Relaxed structures: K2Mo2O7

In K2Mo2O7, one O atom in 28 (site 3 of 7) was replaced by N, F or S. All runs used one cell of 44 atoms, in which the atoms and the lattice relaxed.

K2Mo2O7 (P-1), relaxed in HSE06:
{"group": "P-1", "cell": {"a": 7.036, "b": 7.305, "c": 7.652, "alpha": 81.37, "beta": 69.25, "gamma": 86.1}, "sites": [["K", "2i", 0.1952, 0.338, 0.3383], ["K", "2i", 0.2539, 0.8794, 0.0637], ["Mo", "2i", 0.2631, 0.408, 0.7973], ["Mo", "2i", 0.3292, 0.8505, 0.5542], ["O", "2i", 0.0051, 0.4042, 0.8398], ["O", "2i", 0.1298, 0.955, 0.7113], ["O", "2i", 0.2115, 0.7153, 0.457], ["O", "2i", 0.3279, 0.272, 0.9745], ["O", "2i", 0.3527, 0.6442, 0.763], ["O", "2i", 0.3856, 0.312, 0.5895], ["O", "2i", 0.4383, 0.0341, 0.3636]]}

K2Mo2O7 (P-1), relaxed in PBEsol:
{"group": "P-1", "cell": {"a": 6.969, "b": 7.229, "c": 7.551, "alpha": 82.1, "beta": 67.7, "gamma": 85.15}, "sites": [["K", "2i", 0.1963, 0.3401, 0.3455], ["K", "2i", 0.2589, 0.88, 0.0642], ["Mo", "2i", 0.2499, 0.4139, 0.8112], ["Mo", "2i", 0.3283, 0.8504, 0.5552], ["O", "2i", 0.0161, 0.5871, 0.1452], ["O", "2i", 0.1189, 0.9628, 0.7168], ["O", "2i", 0.2125, 0.7103, 0.4556], ["O", "2i", 0.3205, 0.2696, 0.9837], ["O", "2i", 0.3525, 0.6494, 0.7669], ["O", "2i", 0.3781, 0.3143, 0.5952], ["O", "2i", 0.4427, 0.0337, 0.359]]}

K2Mo2O7 (P-1), relaxed in r2SCAN:
{"group": "P-1", "cell": {"a": 6.982, "b": 7.245, "c": 7.559, "alpha": 82.09, "beta": 68.3, "gamma": 85.63}, "sites": [["K", "2i", 0.1943, 0.3376, 0.3447], ["K", "2i", 0.2612, 0.8805, 0.0641], ["Mo", "2i", 0.2529, 0.4122, 0.8077], ["Mo", "2i", 0.3269, 0.8498, 0.5535], ["O", "2i", 0.011, 0.59, 0.1491], ["O", "2i", 0.1184, 0.9611, 0.7109], ["O", "2i", 0.2135, 0.7082, 0.4532], ["O", "2i", 0.323, 0.2703, 0.9815], ["O", "2i", 0.3509, 0.6495, 0.7666], ["O", "2i", 0.379, 0.3143, 0.593], ["O", "2i", 0.4431, 0.0312, 0.3579]]}

K2Mo2O7 (P-1), relaxed in r2SCAN0:
{"group": "P-1", "cell": {"a": 6.952, "b": 7.205, "c": 7.534, "alpha": 82.14, "beta": 68.4, "gamma": 85.79}, "sites": [["K", "2i", 0.1955, 0.3389, 0.3432], ["K", "2i", 0.2606, 0.8808, 0.065], ["Mo", "2i", 0.2549, 0.4115, 0.8053], ["Mo", "2i", 0.3272, 0.8506, 0.5546], ["O", "2i", 0.0069, 0.5914, 0.1517], ["O", "2i", 0.1216, 0.9605, 0.7113], ["O", "2i", 0.2132, 0.71, 0.456], ["O", "2i", 0.3235, 0.2722, 0.9793], ["O", "2i", 0.3502, 0.6486, 0.7662], ["O", "2i", 0.3808, 0.3141, 0.5924], ["O", "2i", 0.4421, 0.0317, 0.3599]]}

N substituting for O (site 3 of 7) in K2Mo2O7 (P-1), 1 in 28, spin-polarized, relaxed in HSE06:
44
Lattice="-4.2633 0.8622 7.1623 6.6671 -7.167 -0.1282 7.4341 7.4082 -0.0377" pbc="T T T"
O 11.767 -1.762 0.011
O 4.707 -1.859 0.118
K 8.945 -0.659 0.291
K 1.989 -0.804 0.512
O 7.302 -2.649 1.037
O 7.681 4.634 1.111
Mo 5.605 -2.671 1.361
Mo 5.978 4.589 1.388
O 4.991 -4.373 1.593
O 5.367 2.89 1.622
O 6.957 0.71 2
O -0.006 0.619 2.082
K 9.493 2.891 2.313
O 11.261 0.832 2.442
K 2.413 2.782 2.408
O 4.119 0.661 2.555
O 5.345 -1.788 2.845
O 5.688 5.469 2.879
Mo 5.663 -5.685 3.045
N 9.811 -1.561 3.045
Mo 6.024 1.607 3.12
O 2.647 -1.591 3.219
O 7.171 2.711 3.791
Mo 3.805 -0.507 3.901
O 0.081 2.633 3.884
Mo 4.257 6.799 3.934
O 4.064 -4.402 4.137
O 4.49 2.927 4.147
O -1.291 0.316 4.54
O 5.715 0.449 4.474
K 7.367 -1.736 4.596
K 0.33 -1.862 4.691
O 9.755 0.413 4.792
O 2.884 0.395 5.03
O 4.47 -1.805 5.357
O 4.896 5.528 5.453
Mo 3.84 -3.507 5.611
Mo 4.238 3.829 5.624
O 2.142 -3.526 5.948
O 2.54 3.814 5.963
K 0.87 1.783 6.626
K 7.866 1.908 6.592
O 5.119 2.995 6.864
O -1.921 2.84 6.972

N substituting for O (site 3 of 7) in K2Mo2O7 (P-1), 1 in 28, spin-polarized, relaxed in PBEsol:
44
Lattice="-4.144 0.7515 6.9675 6.5468 -7.0477 0.0114 7.3951 7.3744 -0.0463" pbc="T T T"
O 4.684 -1.804 0.108
O 11.631 -1.659 0.078
K 8.903 -0.597 0.412
K 2.013 -0.783 0.543
O 7.32 -2.665 1.016
O 7.714 4.59 1.063
Mo 5.594 -2.675 1.32
Mo 5.981 4.508 1.278
O 4.906 -4.356 1.619
O 5.324 2.818 1.569
O 0.055 0.529 1.992
O 6.978 0.67 1.99
K 2.441 2.732 2.392
K 9.439 2.916 2.367
O 4.121 0.632 2.495
O 11.147 0.855 2.461
O 5.347 -1.786 2.816
O 5.675 5.377 2.79
Mo 5.583 -5.622 3.08
N 9.757 -1.584 3.108
Mo 6 1.593 3.081
O 2.647 -1.645 3.187
O 0.132 2.594 3.782
O 7.132 2.738 3.761
Mo 4.263 6.72 3.849
Mo 3.8 -0.525 3.871
O 4.449 2.892 4.095
O 3.999 -4.355 4.162
K 7.33 -1.703 4.525
O -1.259 0.263 4.461
O 5.684 0.443 4.461
K 0.33 -1.901 4.555
O 9.596 0.474 4.819
O 2.848 0.409 4.977
O 4.485 -1.775 5.336
O 4.934 5.495 5.381
Mo 3.786 -3.454 5.649
Mo 4.222 3.809 5.579
O 2.502 3.817 5.948
O 2.06 -3.463 5.966
K 0.898 1.699 6.461
K 7.821 1.857 6.486
O -1.843 2.712 6.836
O 5.123 2.932 6.79

N substituting for O (site 3 of 7) in K2Mo2O7 (P-1), 1 in 28, spin-polarized, relaxed in r2SCAN:
44
Lattice="-4.1747 0.7751 7.0081 6.58 -7.0851 -0.0174 7.3954 7.3788 -0.0544" pbc="T T T"
O 4.689 -1.829 0.102
O 11.656 -1.69 0.063
K 8.926 -0.611 0.365
K 2.022 -0.785 0.514
O 7.325 -2.677 1.005
O 7.703 4.593 1.056
Mo 5.605 -2.687 1.318
Mo 5.977 4.529 1.298
O 4.939 -4.377 1.613
O 5.333 2.83 1.578
O 0.071 0.55 2.043
O 6.994 0.678 1.998
K 9.447 2.905 2.348
O 11.177 0.823 2.443
K 2.423 2.72 2.402
O 4.121 0.614 2.484
O 5.361 -1.8 2.813
O 5.683 5.396 2.808
Mo 5.621 -5.643 3.089
N 9.736 -1.591 3.081
Mo 6.016 1.595 3.089
O 2.651 -1.665 3.167
O 0.117 2.621 3.819
O 7.14 2.738 3.772
Mo 3.786 -0.536 3.856
Mo 4.239 6.735 3.853
O 4.445 2.895 4.102
O 4.007 -4.372 4.157
K 7.327 -1.728 4.543
O -1.27 0.292 4.499
O 5.686 0.451 4.464
K 0.339 -1.885 4.571
O 9.621 0.455 4.798
O 2.82 0.392 4.95
O 4.473 -1.785 5.333
O 4.905 5.497 5.386
Mo 3.794 -3.475 5.643
Mo 4.214 3.801 5.59
O 2.499 3.797 5.946
O 2.073 -3.488 5.962
K 0.863 1.703 6.505
K 7.803 1.853 6.504
O 5.122 2.932 6.803
O -1.863 2.742 6.864

N substituting for O (site 3 of 7) in K2Mo2O7 (P-1), 1 in 28, spin-polarized, relaxed in r2SCAN0:
44
Lattice="-4.1594 0.777 6.987 6.5638 -7.0546 -0.0181 7.3654 7.3361 -0.0492" pbc="T T T"
O 4.676 -1.836 0.12
O 11.63 -1.702 0.083
K 8.887 -0.613 0.362
K 2.014 -0.783 0.517
O 7.281 -2.659 1.017
O 7.66 4.565 1.063
Mo 5.582 -2.67 1.332
Mo 5.955 4.51 1.315
O 4.938 -4.351 1.613
O 5.325 2.823 1.583
O 0.057 0.554 2.042
O 6.947 0.673 1.995
K 9.42 2.887 2.337
O 11.149 0.813 2.447
K 2.417 2.715 2.39
O 4.108 0.616 2.49
O 5.335 -1.791 2.81
O 5.663 5.371 2.807
Mo 5.606 -5.621 3.077
N 9.69 -1.568 3.084
Mo 5.991 1.578 3.078
O 2.653 -1.639 3.17
O 7.11 2.701 3.75
Mo 3.779 -0.527 3.849
O 0.109 2.599 3.795
Mo 4.231 6.7 3.845
O 4.008 -4.352 4.142
O 4.44 2.879 4.091
O 5.664 0.441 4.44
O -1.262 0.293 4.476
K 0.34 -1.878 4.568
K 7.288 -1.739 4.551
O 9.623 0.441 4.783
O 2.83 0.386 4.935
O 4.448 -1.783 5.314
O 4.878 5.457 5.364
Mo 3.789 -3.464 5.612
Mo 4.203 3.773 5.565
O 2.089 -3.481 5.928
O 2.507 3.764 5.91
K 0.86 1.696 6.489
K 7.78 1.84 6.49
O -1.863 2.746 6.831
O 5.098 2.923 6.774

F substituting for O (site 3 of 7) in K2Mo2O7 (P-1), 1 in 28, spin-polarized, relaxed in HSE06:
44
Lattice="-4.2646 0.8427 7.2039 6.6436 -7.2226 -0.1177 7.346 7.4096 -0.1131" pbc="T T T"
O 11.655 -1.829 0.005
O 4.675 -1.883 0.107
K 8.933 -0.695 0.393
K 1.936 -0.817 0.538
O 7.26 -2.69 1.036
O 7.581 4.607 1.091
Mo 5.562 -2.709 1.346
Mo 5.88 4.583 1.384
O 4.932 -4.423 1.55
O 5.267 2.88 1.606
O 6.857 0.694 1.936
O -0.057 0.606 2.009
K 9.382 2.847 2.237
K 2.4 2.801 2.343
O 11.132 0.774 2.396
O 4.038 0.612 2.549
O 5.298 -1.843 2.833
O 5.596 5.466 2.871
Mo 5.595 -5.726 2.96
F 9.567 -1.497 3.006
Mo 5.938 1.572 3.082
O 2.606 -1.645 3.244
O 0.052 2.624 3.794
O 7.089 2.671 3.755
Mo 3.755 -0.545 3.918
Mo 4.316 6.87 4.017
O 4.043 -4.424 4.12
O 4.398 2.847 4.115
O 5.669 0.399 4.435
O -1.298 0.346 4.542
K 7.357 -1.762 4.579
K 0.325 -1.916 4.735
O 2.83 0.352 5.043
O 9.878 0.387 4.971
O 4.436 -1.843 5.364
O 4.805 5.379 5.421
Mo 3.819 -3.551 5.607
Mo 4.159 3.703 5.623
O 2.456 3.736 5.932
O 2.125 -3.577 5.961
K 7.78 1.819 6.513
K 0.799 1.743 6.625
O 5.034 2.861 6.865
O -1.912 2.849 6.951

F substituting for O (site 3 of 7) in K2Mo2O7 (P-1), 1 in 28, spin-polarized, relaxed in PBEsol:
44
Lattice="-4.1537 0.7382 7.0152 6.5374 -7.101 0.0157 7.3197 7.3714 -0.115" pbc="T T T"
O 4.656 -1.826 0.103
O 11.558 -1.718 0.081
K 1.956 -0.806 0.538
K 8.882 -0.636 0.465
O 7.284 -2.693 1.018
O 7.629 4.549 1.044
Mo 5.559 -2.705 1.313
Mo 5.901 4.516 1.299
O 4.871 -4.402 1.585
O 5.237 2.821 1.555
O 6.874 0.659 1.912
O 0.011 0.515 1.959
K 2.425 2.757 2.334
K 9.35 2.869 2.29
O 11.044 0.784 2.425
O 4.045 0.59 2.482
O 5.308 -1.836 2.815
O 5.606 5.389 2.806
Mo 5.537 -5.65 3.024
F 9.486 -1.485 3.03
Mo 5.925 1.563 3.044
O 2.617 -1.7 3.2
O 0.115 2.592 3.729
O 7.073 2.693 3.724
Mo 3.755 -0.558 3.875
Mo 4.332 6.772 3.919
O 3.987 -4.373 4.138
O 4.376 2.818 4.059
O 5.644 0.394 4.418
K 7.308 -1.746 4.542
O -1.292 0.32 4.496
K 0.338 -1.926 4.602
O 2.792 0.365 4.978
O 9.742 0.402 4.999
O 4.448 -1.805 5.349
O 4.86 5.339 5.35
Mo 3.769 -3.495 5.638
Mo 4.165 3.673 5.586
O 2.442 3.726 5.907
O 2.046 -3.51 5.975
K 7.757 1.777 6.437
K 0.842 1.666 6.485
O -1.849 2.727 6.822
O 5.062 2.782 6.798

F substituting for O (site 3 of 7) in K2Mo2O7 (P-1), 1 in 28, spin-polarized, relaxed in r2SCAN:
44
Lattice="-4.1883 0.7573 7.0476 6.5808 -7.1343 -0.0067 7.3117 7.3534 -0.1345" pbc="T T T"
O 11.588 -1.774 0.049
O 4.669 -1.848 0.1
K 8.931 -0.67 0.44
K 1.985 -0.805 0.526
O 7.294 -2.704 1.018
O 7.617 4.54 1.024
Mo 5.574 -2.718 1.313
Mo 5.894 4.506 1.291
O 5.251 2.801 1.547
O 4.901 -4.427 1.574
O 6.905 0.641 1.936
O 0.022 0.53 1.988
K 2.41 2.759 2.343
K 9.349 2.83 2.27
O 11.074 0.731 2.382
O 4.046 0.564 2.476
O 5.319 -1.857 2.814
O 5.605 5.374 2.797
Mo 5.572 -5.68 3.012
F 9.52 -1.568 2.998
Mo 5.941 1.549 3.047
O 2.62 -1.722 3.189
O 0.081 2.609 3.747
O 7.072 2.686 3.729
Mo 3.74 -0.574 3.87
Mo 4.294 6.765 3.915
O 3.993 -4.396 4.139
O 4.37 2.813 4.06
O 5.642 0.395 4.427
K 7.336 -1.755 4.52
O -1.306 0.328 4.51
K 0.341 -1.92 4.618
O 9.723 0.367 4.936
O 2.763 0.345 4.959
O 4.437 -1.821 5.35
O 4.832 5.336 5.356
Mo 3.777 -3.521 5.637
Mo 4.147 3.663 5.584
O 2.424 3.709 5.892
O 2.059 -3.536 5.977
K 7.724 1.748 6.435
K 0.795 1.666 6.498
O -1.879 2.746 6.847
O 5.04 2.777 6.799

F substituting for O (site 3 of 7) in K2Mo2O7 (P-1), 1 in 28, spin-polarized, relaxed in r2SCAN0:
44
Lattice="-4.1738 0.7606 7.0307 6.5619 -7.1064 -0.0107 7.2763 7.3114 -0.1321" pbc="T T T"
O 4.652 -1.854 0.115
O 11.548 -1.792 0.06
K 8.894 -0.672 0.448
K 1.977 -0.802 0.536
O 7.246 -2.686 1.029
O 7.565 4.513 1.03
Mo 5.546 -2.701 1.325
Mo 5.863 4.482 1.302
O 4.893 -4.399 1.569
O 5.235 2.79 1.551
O 6.859 0.634 1.937
O 0.008 0.54 1.982
K 2.402 2.754 2.328
K 9.314 2.81 2.26
O 11.041 0.728 2.38
O 4.029 0.564 2.486
O 5.287 -1.848 2.81
O 5.576 5.346 2.79
Mo 5.553 -5.662 2.994
F 9.491 -1.561 3.007
Mo 5.91 1.529 3.036
O 2.615 -1.696 3.198
O 0.067 2.593 3.714
O 7.03 2.653 3.705
Mo 3.73 -0.567 3.868
Mo 4.276 6.738 3.911
O 3.993 -4.381 4.125
O 4.357 2.795 4.052
O 5.618 0.386 4.405
K 7.301 -1.76 4.515
O -1.284 0.321 4.482
K 0.337 -1.921 4.619
O 2.773 0.339 4.949
O 9.71 0.372 4.912
O 4.412 -1.822 5.331
O 4.791 5.301 5.335
Mo 3.772 -3.513 5.606
Mo 4.126 3.637 5.559
O 2.075 -3.532 5.942
O 2.423 3.675 5.86
K 7.689 1.735 6.414
K 0.785 1.653 6.472
O -1.877 2.748 6.818
O 5.01 2.774 6.771

S substituting for O (site 3 of 7) in K2Mo2O7 (P-1), 1 in 28, relaxed in HSE06:
44
Lattice="-4.2934 0.9094 7.1392 6.7229 -7.1654 -0.1711 7.6468 7.5437 0.0933" pbc="T T T"
O 4.781 -1.851 0.106
O 12.078 -1.538 0.126
K 8.911 -0.543 0.056
K 1.983 -0.831 0.39
O 7.389 -2.638 0.943
O 7.889 4.742 1.24
Mo 5.711 -2.638 1.341
O 5.127 -4.345 1.623
Mo 6.193 4.788 1.561
O 5.523 3.098 1.763
O 7.007 0.845 1.951
O 0.068 0.695 2.231
O 4.221 0.727 2.447
K 9.727 3.027 2.416
K 2.417 2.691 2.48
O 11.569 1.001 2.609
O 5.509 -1.721 2.817
O 2.789 -1.578 3.049
S 9.667 -1.431 2.988
O 6.013 5.692 3.048
Mo 5.774 -5.602 3.131
Mo 6.153 1.717 3.147
Mo 3.897 -0.456 3.759
O 7.369 2.688 3.883
O 0.135 2.693 4.037
O 4.149 -4.335 4.091
Mo 4.469 6.992 4.093
O 4.627 2.987 4.224
O 5.757 0.493 4.427
K 0.482 -1.671 4.613
O -1.273 0.377 4.634
K 7.272 -1.767 4.881
O 2.905 0.418 4.858
O 10.313 0.741 5.052
O 4.494 -1.747 5.293
O 5.059 5.636 5.504
Mo 3.87 -3.441 5.562
Mo 4.393 3.931 5.68
O 2.162 -3.47 5.846
O 2.711 3.877 6.064
K 8.127 2.116 6.713
K 0.914 1.904 6.771
O 5.299 3.124 6.919
O -1.951 2.933 6.986

S substituting for O (site 3 of 7) in K2Mo2O7 (P-1), 1 in 28, relaxed in PBEsol:
44
Lattice="-4.1742 0.7819 6.9526 6.5858 -7.0306 -0.0261 7.6145 7.5166 0.0679" pbc="T T T"
O 4.749 -1.791 0.107
O 11.916 -1.412 0.207
K 8.819 -0.44 0.174
K 1.968 -0.777 0.437
O 7.399 -2.658 0.927
O 7.904 4.687 1.146
Mo 5.689 -2.639 1.311
Mo 6.187 4.725 1.465
O 5.039 -4.326 1.652
O 5.477 3.039 1.685
O 6.995 0.794 1.89
O 0.148 0.59 2.163
O 4.219 0.702 2.385
K 9.699 3.095 2.434
K 2.442 2.63 2.48
O 11.459 1.051 2.637
O 5.501 -1.722 2.801
O 2.774 -1.618 3.021
O 6.017 5.621 2.973
S 9.559 -1.4 3.054
Mo 6.13 1.7 3.083
Mo 5.685 -5.539 3.183
Mo 3.883 -0.465 3.73
O 7.353 2.706 3.809
O 0.186 2.65 3.943
Mo 4.491 6.915 4.007
O 4.072 -4.268 4.133
O 4.609 2.956 4.138
O 5.736 0.486 4.395
K 0.486 -1.715 4.493
O -1.232 0.321 4.573
O 2.864 0.451 4.804
K 7.172 -1.786 4.865
O 10.185 0.83 5.11
O 4.481 -1.701 5.279
O 5.103 5.591 5.425
Mo 3.803 -3.38 5.623
Mo 4.38 3.898 5.612
O 2.067 -3.417 5.886
O 2.673 3.842 5.981
K 0.973 1.778 6.588
K 8.08 2.057 6.576
O 5.292 3.041 6.831
O -1.855 2.793 6.858

S substituting for O (site 3 of 7) in K2Mo2O7 (P-1), 1 in 28, relaxed in r2SCAN:
44
Lattice="-4.1848 0.7891 6.9851 6.6039 -7.0584 -0.0295 7.6154 7.5276 0.0636" pbc="T T T"
O 4.742 -1.822 0.116
K 8.836 -0.443 0.149
O 11.929 -1.438 0.213
K 1.985 -0.775 0.432
O 7.398 -2.67 0.917
O 7.898 4.697 1.169
Mo 5.696 -2.654 1.32
Mo 6.181 4.732 1.476
O 5.07 -4.349 1.658
O 5.468 3.046 1.7
O 7.015 0.812 1.904
O 0.161 0.584 2.178
O 4.219 0.681 2.388
K 9.713 3.091 2.447
K 2.464 2.653 2.467
O 11.482 1.029 2.65
O 5.517 -1.737 2.81
O 2.775 -1.635 3.024
O 5.994 5.621 2.984
S 9.517 -1.362 3.068
Mo 6.143 1.703 3.098
Mo 5.728 -5.568 3.198
Mo 3.872 -0.478 3.731
O 7.348 2.725 3.824
O 0.209 2.654 3.945
Mo 4.467 6.935 4.019
O 4.103 -4.28 4.14
O 4.596 2.963 4.169
O 5.745 0.494 4.404
K 0.473 -1.753 4.514
O -1.208 0.339 4.596
O 2.853 0.439 4.797
K 7.156 -1.831 4.915
O 10.219 0.842 5.126
O 4.469 -1.712 5.291
O 5.073 5.601 5.438
Mo 3.818 -3.404 5.631
Mo 4.38 3.896 5.648
O 2.086 -3.458 5.887
O 2.679 3.835 6.03
K 0.946 1.764 6.608
K 8.075 2.047 6.616
O -1.844 2.813 6.869
O 5.314 3.053 6.859

S substituting for O (site 3 of 7) in K2Mo2O7 (P-1), 1 in 28, relaxed in r2SCAN0:
44
Lattice="-4.1697 0.7943 6.9638 6.5913 -7.0308 -0.0311 7.5805 7.4791 0.0702" pbc="T T T"
O 4.731 -1.83 0.132
O 11.905 -1.458 0.226
K 8.802 -0.452 0.154
K 1.984 -0.779 0.433
O 7.356 -2.65 0.932
O 7.854 4.669 1.186
Mo 5.675 -2.639 1.332
Mo 6.156 4.705 1.488
O 5.07 -4.325 1.659
O 5.459 3.031 1.709
O 6.977 0.806 1.915
O 0.148 0.591 2.177
O 4.207 0.681 2.399
K 9.674 3.057 2.443
K 2.455 2.643 2.451
O 11.45 1.011 2.652
O 5.49 -1.73 2.806
O 2.779 -1.615 3.028
O 5.967 5.59 2.977
S 9.499 -1.36 3.062
Mo 6.115 1.682 3.093
Mo 5.716 -5.549 3.184
Mo 3.864 -0.472 3.728
O 7.307 2.689 3.812
O 0.197 2.633 3.924
Mo 4.452 6.899 4.008
O 4.103 -4.265 4.123
O 4.584 2.943 4.163
O 5.718 0.483 4.389
K 0.473 -1.744 4.509
O -1.207 0.336 4.568
O 2.858 0.427 4.784
K 7.137 -1.826 4.903
O 10.199 0.816 5.098
O 4.45 -1.714 5.272
O 5.043 5.563 5.416
Mo 3.815 -3.396 5.596
Mo 4.367 3.87 5.624
O 2.103 -3.448 5.851
O 2.687 3.81 6.005
K 0.944 1.758 6.59
K 8.046 2.03 6.601
O -1.849 2.817 6.835
O 5.291 3.047 6.829
